Relaxed structures: Pd8Sn3

In Pd8Sn3, a fraction x of the Pd atoms was replaced by Cu. Every composition used one cell of 11 atoms with 8 of these sites, and the atoms and the lattice relaxed.

Pd8Sn3 (C2/m), relaxed in r2SCAN+rVV10:
{"group": "C2/m", "cell": {"a": 8.579, "b": 4.028, "c": 10.694, "beta": 107.46}, "sites": [["Pd", "4i", 0.0477, 0.5, 0.819], ["Pd", "4i", 0.1306, 0.5, 0.4493], ["Pd", "4i", 0.18, 0, 0.2712], ["Pd", "4i", 0.2218, 0.5, 0.086], ["Sn", "2a", 0, 0, 0], ["Sn", "4i", 0.1021, 0, 0.6479]]}

Cu3Pd5Sn3 (Cm), relaxed in PBEsol:
{"group": "Cm", "cell": {"a": 8.91, "b": 3.859, "c": 9.998, "beta": 102.07}, "sites": [["Cu", "2a", 0.1359, 0.5, 0.4542], ["Cu", "2a", 0.222, 0.5, 0.0868], ["Cu", "2a", 0.327, 0.5, 0.7315], ["Pd", "2a", 0.0453, 0.5, 0.8153], ["Pd", "2a", 0.1733, 0, 0.274], ["Pd", "2a", 0.2747, 0, 0.9133], ["Pd", "2a", 0.371, 0, 0.5463], ["Pd", "2a", 0.4508, 0, 0.1802], ["Sn", "2a", 0.0008, 0, 0.0016], ["Sn", "2a", 0.1097, 0, 0.6451], ["Sn", "2a", 0.3896, 0.5, 0.3517]]}

Cu3Pd5Sn3 (Cm), relaxed in r2SCAN+rVV10:
{"group": "Cm", "cell": {"a": 8.899, "b": 3.863, "c": 10.059, "beta": 102.32}, "sites": [["Cu", "2a", 0.1361, 0.5, 0.4549], ["Cu", "2a", 0.2219, 0.5, 0.087], ["Cu", "2a", 0.3269, 0.5, 0.7309], ["Pd", "2a", 0.0451, 0.5, 0.8151], ["Pd", "2a", 0.173, 0, 0.2746], ["Pd", "2a", 0.2748, 0, 0.9131], ["Pd", "2a", 0.3714, 0, 0.546], ["Pd", "2a", 0.4496, 0, 0.1795], ["Sn", "2a", 0.0013, 0, 0.0018], ["Sn", "2a", 0.1097, 0, 0.6451], ["Sn", "2a", 0.3901, 0.5, 0.352]]}

Cu3Pd5Sn3 (Cm), relaxed in HSE06:
{"group": "Cm", "cell": {"a": 9.042, "b": 3.93, "c": 9.897, "beta": 101.09}, "sites": [["Cu", "2a", 0.1362, 0.5, 0.4557], ["Cu", "2a", 0.221, 0.5, 0.0855], ["Cu", "2a", 0.3277, 0.5, 0.7303], ["Pd", "2a", 0.0456, 0.5, 0.815], ["Pd", "2a", 0.1727, 0, 0.274], ["Pd", "2a", 0.274, 0, 0.9142], ["Pd", "2a", 0.3723, 0, 0.5439], ["Pd", "2a", 0.4531, 0, 0.1827], ["Sn", "2a", 0.1112, 0, 0.6468], ["Sn", "2a", 0.3864, 0.5, 0.3499], ["Sn", "2a", 0.4999, 0.5, 0.002]]}

Cu5Pd3Sn3 (Cm), relaxed in PBEsol:
{"group": "Cm", "cell": {"a": 8.837, "b": 3.797, "c": 9.979, "beta": 103.55}, "sites": [["Cu", "2a", 0.1323, 0.5, 0.4469], ["Cu", "2a", 0.1723, 0, 0.2699], ["Cu", "2a", 0.2249, 0.5, 0.0864], ["Cu", "2a", 0.2768, 0, 0.9137], ["Cu", "2a", 0.3265, 0.5, 0.7362], ["Pd", "2a", 0.051, 0.5, 0.823], ["Pd", "2a", 0.3665, 0, 0.5448], ["Pd", "2a", 0.4539, 0, 0.1812], ["Sn", "2a", 0.0011, 0, 0.0014], ["Sn", "2a", 0.107, 0, 0.6454], ["Sn", "2a", 0.3877, 0.5, 0.3512]]}

Cu5Pd3Sn3 (Cm), relaxed in r2SCAN+rVV10:
{"group": "Cm", "cell": {"a": 8.828, "b": 3.807, "c": 10.006, "beta": 103.69}, "sites": [["Cu", "2a", 0.1323, 0.5, 0.447], ["Cu", "2a", 0.1724, 0, 0.2699], ["Cu", "2a", 0.2248, 0.5, 0.0864], ["Cu", "2a", 0.2768, 0, 0.9138], ["Cu", "2a", 0.3262, 0.5, 0.7359], ["Pd", "2a", 0.051, 0.5, 0.8231], ["Pd", "2a", 0.3668, 0, 0.5444], ["Pd", "2a", 0.4538, 0, 0.1814], ["Sn", "2a", 0.0009, 0, 0.0015], ["Sn", "2a", 0.1071, 0, 0.6453], ["Sn", "2a", 0.3879, 0.5, 0.3513]]}

Cu5Pd3Sn3 (Cm), relaxed in HSE06:
{"group": "Cm", "cell": {"a": 9.02, "b": 3.757, "c": 10.183, "beta": 103.1}, "sites": [["Cu", "2a", 0.1319, 0.5, 0.4461], ["Cu", "2a", 0.1717, 0, 0.2678], ["Cu", "2a", 0.2252, 0.5, 0.0875], ["Cu", "2a", 0.2762, 0, 0.9136], ["Cu", "2a", 0.3276, 0.5, 0.7368], ["Pd", "2a", 0.0522, 0.5, 0.8229], ["Pd", "2a", 0.3678, 0, 0.5455], ["Pd", "2a", 0.4541, 0, 0.1823], ["Sn", "2a", 0.0001, 0, 0.001], ["Sn", "2a", 0.1061, 0, 0.644], ["Sn", "2a", 0.3871, 0.5, 0.3524]]}

Cu6Pd2Sn3 (C2/m), relaxed in PBEsol:
{"group": "C2/m", "cell": {"a": 8.679, "b": 3.868, "c": 9.886, "beta": 104.65}, "sites": [["Cu", "4i", 0.1367, 0.5, 0.456], ["Cu", "4i", 0.1757, 0, 0.2756], ["Cu", "4i", 0.2246, 0.5, 0.0847], ["Pd", "4i", 0.0437, 0.5, 0.816], ["Sn", "2a", 0, 0, 0], ["Sn", "4i", 0.1092, 0, 0.6469]]}

Cu6Pd2Sn3 (C2/m), relaxed in r2SCAN+rVV10:
{"group": "C2/m", "cell": {"a": 8.654, "b": 3.879, "c": 9.923, "beta": 104.91}, "sites": [["Cu", "4i", 0.1364, 0.5, 0.4565], ["Cu", "4i", 0.1759, 0, 0.2761], ["Cu", "4i", 0.2246, 0.5, 0.0845], ["Pd", "4i", 0.0436, 0.5, 0.8157], ["Sn", "2a", 0, 0, 0], ["Sn", "4i", 0.1094, 0, 0.6466]]}

Cu6Pd2Sn3 (C2/m), relaxed in HSE06:
{"group": "C2/m", "cell": {"a": 8.823, "b": 3.89, "c": 9.994, "beta": 104.06}, "sites": [["Cu", "4i", 0.1368, 0.5, 0.4544], ["Cu", "4i", 0.1767, 0, 0.2732], ["Cu", "4i", 0.2247, 0.5, 0.0852], ["Pd", "4i", 0.0442, 0.5, 0.8163], ["Sn", "2a", 0, 0, 0], ["Sn", "4i", 0.1068, 0, 0.6466]]}

Cu8Sn3 (C2/m), relaxed in r2SCAN:
{"group": "C2/m", "cell": {"a": 8.55, "b": 3.789, "c": 10.051, "beta": 103.19}, "sites": [["Cu", "4i", 0.051, 0.5, 0.8223], ["Cu", "4i", 0.1341, 0.5, 0.4492], ["Cu", "4i", 0.1693, 0, 0.2646], ["Cu", "4i", 0.2245, 0.5, 0.0891], ["Sn", "2a", 0, 0, 0], ["Sn", "4i", 0.1051, 0, 0.6472]]}

Cu8Sn3 (C2/m), relaxed in PBEsol:
{"group": "C2/m", "cell": {"a": 8.52, "b": 3.766, "c": 9.989, "beta": 103.07}, "sites": [["Cu", "4i", 0.0507, 0.5, 0.8225], ["Cu", "4i", 0.1348, 0.5, 0.4498], ["Cu", "4i", 0.1697, 0, 0.2647], ["Cu", "4i", 0.2248, 0.5, 0.0895], ["Sn", "2a", 0, 0, 0], ["Sn", "4i", 0.1047, 0, 0.6472]]}

Cu8Sn3 (C2/m), relaxed in r2SCAN+rVV10:
{"group": "C2/m", "cell": {"a": 8.517, "b": 3.773, "c": 9.995, "beta": 103.45}, "sites": [["Cu", "4i", 0.0505, 0.5, 0.8221], ["Cu", "4i", 0.1349, 0.5, 0.45], ["Cu", "4i", 0.17, 0, 0.2656], ["Cu", "4i", 0.2246, 0.5, 0.089], ["Sn", "2a", 0, 0, 0], ["Sn", "4i", 0.1045, 0, 0.6472]]}

Cu8Sn3 (C2/m), relaxed in HSE06:
{"group": "C2/m", "cell": {"a": 8.614, "b": 3.846, "c": 10.164, "beta": 104.13}, "sites": [["Cu", "4i", 0.0497, 0.5, 0.8212], ["Cu", "4i", 0.1347, 0.5, 0.4498], ["Cu", "4i", 0.1711, 0, 0.2683], ["Cu", "4i", 0.2238, 0.5, 0.0876], ["Sn", "2a", 0, 0, 0], ["Sn", "4i", 0.1037, 0, 0.647]]}
